Relaxed structures: Si2GeSn

In Si2GeSn, one Ge atom in 9 was replaced by P, S or Bi. All runs used one cell of 36 atoms, in which the atoms and the lattice relaxed.

P substituting for Ge in Si2GeSn (P3m1), 1 in 9, relaxed in PBEsol:
{"group": "R3m", "cell": {"a": 12.131, "c": 20.117}, "sites": [["Ge", "3a", 0, 0, 0.2518], ["Ge", "3a", 0, 0, 0.9176], ["Ge", "18c", 0.0032, 0.3357, 0.5843], ["P", "3a", 0, 0, 0.5828], ["Si", "3a", 0, 0, 0.0366], ["Si", "3a", 0, 0, 0.3706], ["Si", "3a", 0, 0, 0.6986], ["Si", "9b", 0.2212, 0.1106, 0.4042], ["Si", "9b", 0.2218, 0.1109, 0.0704], ["Si", "9b", 0.2219, 0.111, 0.7339], ["Si", "18c", 0.0004, 0.3327, 0.0369], ["Sn", "9b", 0.2195, 0.1098, 0.8633], ["Sn", "9b", 0.221, 0.1105, 0.1991], ["Sn", "9b", 0.2217, 0.4434, 0.2006]]}

S substituting for Ge in Si2GeSn (P3m1), 1 in 9, relaxed in PBEsol:
{"group": "R3m", "cell": {"a": 11.904, "c": 20.687}, "sites": [["Ge", "3a", 0, 0, 0.2418], ["Ge", "3a", 0, 0, 0.9205], ["Ge", "18c", 0.0194, 0.3416, 0.2498], ["S", "3a", 0, 0, 0.6214], ["Si", "3a", 0, 0, 0.0366], ["Si", "3a", 0, 0, 0.3578], ["Si", "3a", 0, 0, 0.7242], ["Si", "9b", 0.2196, 0.4392, 0.4125], ["Si", "9b", 0.2209, 0.4417, 0.7353], ["Si", "9b", 0.2213, 0.1106, 0.3961], ["Si", "18c", 0.0045, 0.3358, 0.3668], ["Sn", "9b", 0.1829, 0.0914, 0.5225], ["Sn", "9b", 0.2188, 0.4376, 0.8618], ["Sn", "9b", 0.2193, 0.4387, 0.5379]]}

Bi substituting for Ge in Si2GeSn (P3m1), 1 in 9, relaxed in PBEsol:
{"group": "R3m", "cell": {"a": 12.215, "c": 20.315}, "sites": [["Bi", "3a", 0, 0, 0.9166], ["Ge", "3a", 0, 0, 0.2503], ["Ge", "3a", 0, 0, 0.5842], ["Ge", "18c", 0.0012, 0.3317, 0.2513], ["Si", "3a", 0, 0, 0.0475], ["Si", "3a", 0, 0, 0.3693], ["Si", "3a", 0, 0, 0.7032], ["Si", "9b", 0.2208, 0.4417, 0.7379], ["Si", "9b", 0.2214, 0.4429, 0.4006], ["Si", "9b", 0.2217, 0.1109, 0.4036], ["Si", "18c", 0.0001, 0.3341, 0.7029], ["Sn", "9b", 0.2118, 0.4236, 0.5276], ["Sn", "9b", 0.222, 0.444, 0.8658], ["Sn", "9b", 0.2221, 0.1111, 0.5325]]}
